Relaxed structures: MgYZn4

In MgYZn4, every Mg atom was replaced by Al, Ag or Cd. Each began in the structure of MgYZn4, and the atoms and the lattice relaxed within its symmetry.

MgYZn4 (P6/mmm), relaxed in optPBE-vdW (VASP):
{"group": "P6/mmm", "cell": {"a": 4.414, "c": 6.671}, "sites": [["Mg", "1b", 0, 0, 0.5], ["Y", "1a", 0, 0, 0], ["Zn", "4h", "1/3", "2/3", 0.2671]]}

MgYZn4 (P6/mmm), relaxed in AM05 (VASP):
{"group": "P6/mmm", "cell": {"a": 4.347, "c": 6.52}, "sites": [["Mg", "1b", 0, 0, 0.5], ["Y", "1a", 0, 0, 0], ["Zn", "4h", "1/3", "2/3", 0.2691]]}

MgYZn4 (P6/mmm), relaxed in MS2 (GPAW):
{"group": "P6/mmm", "cell": {"a": 4.294, "c": 6.72}, "sites": [["Mg", "1b", 0, 0, 0.5], ["Y", "1a", 0, 0, 0], ["Zn", "4h", "1/3", "2/3", 0.2806]]}

MgYZn4 (P6/mmm), relaxed in HISS (our DFT code):
{"group": "P6/mmm", "cell": {"a": 4.356, "c": 6.831}, "sites": [["Mg", "1b", 0, 0, 0.5], ["Y", "1a", 0, 0, 0], ["Zn", "4h", "1/3", "2/3", 0.2799]]}

MgYZn4 (P6/mmm), relaxed in HSE06 (our DFT code):
{"group": "P6/mmm", "cell": {"a": 4.437, "c": 6.6}, "sites": [["Mg", "1b", 0, 0, 0.5], ["Y", "1a", 0, 0, 0], ["Zn", "4h", "1/3", "2/3", 0.2659]]}

AlYZn4 (P6/mmm), relaxed in PBEsol (our DFT code):
{"group": "P6/mmm", "cell": {"a": 4.222, "c": 6.59}, "sites": [["Al", "1b", 0, 0, 0.5], ["Y", "1a", 0, 0, 0], ["Zn", "4h", "1/3", "2/3", 0.2832]]}

AlYZn4 (P6/mmm), relaxed in optPBE-vdW (VASP):
{"group": "P6/mmm", "cell": {"a": 4.321, "c": 6.689}, "sites": [["Al", "1b", 0, 0, 0.5], ["Y", "1a", 0, 0, 0], ["Zn", "4h", "1/3", "2/3", 0.2787]]}

AlYZn4 (P6/mmm), relaxed in AM05 (VASP):
{"group": "P6/mmm", "cell": {"a": 4.233, "c": 6.574}, "sites": [["Al", "1b", 0, 0, 0.5], ["Y", "1a", 0, 0, 0], ["Zn", "4h", "1/3", "2/3", 0.2834]]}

AlYZn4 (P6/mmm), relaxed in MS2 (GPAW):
{"group": "P6/mmm", "cell": {"a": 4.22, "c": 6.631}, "sites": [["Al", "1b", 0, 0, 0.5], ["Y", "1a", 0, 0, 0], ["Zn", "4h", "1/3", "2/3", 0.2862]]}

AlYZn4 (P6/mmm), relaxed in HISS (our DFT code):
{"group": "P6/mmm", "cell": {"a": 4.267, "c": 6.736}, "sites": [["Al", "1b", 0, 0, 0.5], ["Y", "1a", 0, 0, 0], ["Zn", "4h", "1/3", "2/3", 0.2856]]}

AlYZn4 (P6/mmm), relaxed in HSE06 (our DFT code):
{"group": "P6/mmm", "cell": {"a": 4.287, "c": 6.738}, "sites": [["Al", "1b", 0, 0, 0.5], ["Y", "1a", 0, 0, 0], ["Zn", "4h", "1/3", "2/3", 0.2841]]}

AgYZn4 (P6/mmm), relaxed in PBEsol (our DFT code):
{"group": "P6/mmm", "cell": {"a": 4.327, "c": 6.295}, "sites": [["Ag", "1b", 0, 0, 0.5], ["Y", "1a", 0, 0, 0], ["Zn", "4h", "1/3", "2/3", 0.2801]]}

AgYZn4 (P6/mmm), relaxed in optPBE-vdW (VASP):
{"group": "P6/mmm", "cell": {"a": 4.435, "c": 6.423}, "sites": [["Ag", "1b", 0, 0, 0.5], ["Y", "1a", 0, 0, 0], ["Zn", "4h", "1/3", "2/3", 0.2731]]}

AgYZn4 (P6/mmm), relaxed in AM05 (VASP):
{"group": "P6/mmm", "cell": {"a": 4.337, "c": 6.285}, "sites": [["Ag", "1b", 0, 0, 0.5], ["Y", "1a", 0, 0, 0], ["Zn", "4h", "1/3", "2/3", 0.2801]]}

AgYZn4 (P6/mmm), relaxed in MS2 (GPAW):
{"group": "P6/mmm", "cell": {"a": 4.288, "c": 6.472}, "sites": [["Ag", "1b", 0, 0, 0.5], ["Y", "1a", 0, 0, 0], ["Zn", "4h", "1/3", "2/3", 0.2877]]}

AgYZn4 (P6/mmm), relaxed in HISS (our DFT code):
{"group": "P6/mmm", "cell": {"a": 4.398, "c": 6.431}, "sites": [["Ag", "1b", 0, 0, 0.5], ["Y", "1a", 0, 0, 0], ["Zn", "4h", "1/3", "2/3", 0.2811]]}

AgYZn4 (P6/mmm), relaxed in HSE06 (our DFT code):
{"group": "P6/mmm", "cell": {"a": 4.413, "c": 6.425}, "sites": [["Ag", "1b", 0, 0, 0.5], ["Y", "1a", 0, 0, 0], ["Zn", "4h", "1/3", "2/3", 0.2795]]}

CdYZn4 (P6/mmm), relaxed in PBEsol (our DFT code):
{"group": "P6/mmm", "cell": {"a": 4.331, "c": 6.536}, "sites": [["Cd", "1b", 0, 0, 0.5], ["Y", "1a", 0, 0, 0], ["Zn", "4h", "1/3", "2/3", 0.269]]}

CdYZn4 (P6/mmm), relaxed in optPBE-vdW (VASP):
{"group": "P6/mmm", "cell": {"a": 4.465, "c": 6.606}, "sites": [["Cd", "1b", 0, 0, 0.5], ["Y", "1a", 0, 0, 0], ["Zn", "4h", "1/3", "2/3", 0.2571]]}

CdYZn4 (P6/mmm), relaxed in AM05 (VASP):
{"group": "P6/mmm", "cell": {"a": 4.354, "c": 6.493}, "sites": [["Cd", "1b", 0, 0, 0.5], ["Y", "1a", 0, 0, 0], ["Zn", "4h", "1/3", "2/3", 0.2673]]}

CdYZn4 (P6/mmm), relaxed in MS2 (GPAW):
{"group": "P6/mmm", "cell": {"a": 4.297, "c": 6.676}, "sites": [["Cd", "1b", 0, 0, 0.5], ["Y", "1a", 0, 0, 0], ["Zn", "4h", "1/3", "2/3", 0.2783]]}

CdYZn4 (P6/mmm), relaxed in HISS (our DFT code):
{"group": "P6/mmm", "cell": {"a": 4.37, "c": 6.786}, "sites": [["Cd", "1b", 0, 0, 0.5], ["Y", "1a", 0, 0, 0], ["Zn", "4h", "1/3", "2/3", 0.2747]]}

CdYZn4 (P6/mmm), relaxed in HSE06 (our DFT code):
{"group": "P6/mmm", "cell": {"a": 4.466, "c": 6.525}, "sites": [["Cd", "1b", 0, 0, 0.5], ["Y", "1a", 0, 0, 0], ["Zn", "4h", "1/3", "2/3", 0.2596]]}

CdYZn4 (P6/mmm), held on the lattice of MgYZn4, relaxed in r2SCAN (our DFT code):
{"group": "P6/mmm", "cell": {"a": 4.309, "c": 6.779}, "sites": [["Cd", "1b", 0, 0, 0.5], ["Y", "1a", 0, 0, 0], ["Zn", "4h", "1/3", "2/3", 0.2774]]}

CdYZn4 (P6/mmm), held on the lattice of MgYZn4, relaxed in PBEsol (our DFT code):
{"group": "P6/mmm", "cell": {"a": 4.327, "c": 6.557}, "sites": [["Cd", "1b", 0, 0, 0.5], ["Y", "1a", 0, 0, 0], ["Zn", "4h", "1/3", "2/3", 0.2696]]}

CdYZn4 (P6/mmm), held on the lattice of MgYZn4, relaxed in optPBE-vdW (VASP):
{"group": "P6/mmm", "cell": {"a": 4.414, "c": 6.671}, "sites": [["Cd", "1b", 0, 0, 0.5], ["Y", "1a", 0, 0, 0], ["Zn", "4h", "1/3", "2/3", 0.2611]]}

CdYZn4 (P6/mmm), held on the lattice of MgYZn4, relaxed in AM05 (VASP):
{"group": "P6/mmm", "cell": {"a": 4.347, "c": 6.521}, "sites": [["Cd", "1b", 0, 0, 0.5], ["Y", "1a", 0, 0, 0], ["Zn", "4h", "1/3", "2/3", 0.2681]]}

CdYZn4 (P6/mmm), held on the lattice of MgYZn4, relaxed in MS2 (GPAW):
{"group": "P6/mmm", "cell": {"a": 4.294, "c": 6.72}, "sites": [["Cd", "1b", 0, 0, 0.5], ["Y", "1a", 0, 0, 0], ["Zn", "4h", "1/3", "2/3", 0.2791]]}

CdYZn4 (P6/mmm), held on the lattice of MgYZn4, relaxed in HISS (our DFT code):
{"group": "P6/mmm", "cell": {"a": 4.361, "c": 6.816}, "sites": [["Cd", "1b", 0, 0, 0.5], ["Y", "1a", 0, 0, 0], ["Zn", "4h", "1/3", "2/3", 0.2754]]}

CdYZn4 (P6/mmm), held on the lattice of MgYZn4, relaxed in HSE06 (our DFT code):
{"group": "P6/mmm", "cell": {"a": 4.437, "c": 6.6}, "sites": [["Cd", "1b", 0, 0, 0.5], ["Y", "1a", 0, 0, 0], ["Zn", "4h", "1/3", "2/3", 0.2623]]}
